Trigonal SrFeSb2O6 from first principles

This crystal was derived from CaFeBi2O6 (R3) by replacing Bi by Sb, then replacing Ca by Sr.

PBEsol: plane-wave DFT (VASP), gave the structure
HSE06: hybrid DFT (VASP), relaxed for itself
LDA+U: plane-wave DFT (GPAW; U = 4.0 eV on Fe 3d), at the PBEsol geometry

Computing times, on virtual CPUs of a shared Intel Xeon server
Method | k-points | One run
PBEsol (VASP) | 5×5×5 | not given
LDA+U (GPAW) | 5×5×5 | 9.8 min on 2 CPUs
HSE12s (VASP) | 3×3×3 | not given
HSE06 (VASP) | 3×3×3 | not given
PBEsol+DMFT (w2dynamics) | 8×8×8 | not given
One run is the wall time to compute the 10-atom cell from scratch, at fixed geometry with those k-points, plus any analysis of its bands, orbitals and charges, which differs between methods. Semilocal runs correct the energies, forces and stresses of HSE06 (VASP) for a coarse k-mesh, and a single run's time leaves them out. DMFT's k-points and times are for primitive cells, which can have fewer atoms, and one run covers its bands and all the iterations of its loop.

Spin-orbit coupling is left out of the properties listed below, though the crystal holds Sb. The HSE06 k-mesh is coarse, which can put its gap about 0.1 eV off. Bulk SrFeSb2O6 was computed with parallel spins. At its relaxed geometry under PBEsol, one antiparallel start ends about 75 meV per magnetic atom higher, and no other order was tried. A review of the runs doubts the band gap, formation energy and volume per atom from HSE06 (VASP), as the run may have ended in a false, metastable or unconverged electronic or spin state.

Band gap (eV): PBEsol gives 0.17, HSE06 gives 0.00, LDA+U gives 0.51
Formation energy (eV/atom): PBEsol gives −1.631, HSE06 gives −1.652
Spin moment per atom (μB): PBEsol gives 0.40, HSE06 gives 0.40, LDA+U gives 0.40
Volume per atom (Å³): PBEsol gives 14.49, HSE06 gives 15.07

The PBEsol gap is so narrow that the bands may be crossed or inverted. The hybrid HSE12s in the program VASP disagrees on the band gap, giving 1.71 eV. Dynamical mean-field theory (PBEsol+DMFT in w2dynamics; U = 7.2 eV and J = 0.82 eV on Fe d; a static U of 8 eV on O p and 2 eV on Sb p) describes the paramagnet at 600 K. Such results depend on U and J, and a gap is typically 0.6 eV off. The paramagnet is an insulator, whose states are 91% Fe d just below the gap and 4% just above. It has a gap of about 1.1 eV and unscreened d moments of up to 3.8 μB.

At 0 K, PBEsol finds no imaginary vibration at the zone centre.

data_SrFeSb2O6
_symmetry_space_group_name_H-M 'R3'
_symmetry_Int_Tables_number 146
_cell_length_a 5.47
_cell_length_b 5.47
_cell_length_c 16.775
_cell_angle_alpha 90
_cell_angle_beta 90
_cell_angle_gamma 120
loop_
_atom_site_label
_atom_site_fract_x
_atom_site_fract_y
_atom_site_fract_z
O1 0.2802 0.3383 0.2583
O2 0.3128 0.0055 0.1235
Sr1 0 0 0.9906
Fe1 0 0 0.5277
Sb1 0 0 0.2004
Sb2 0 0 0.7395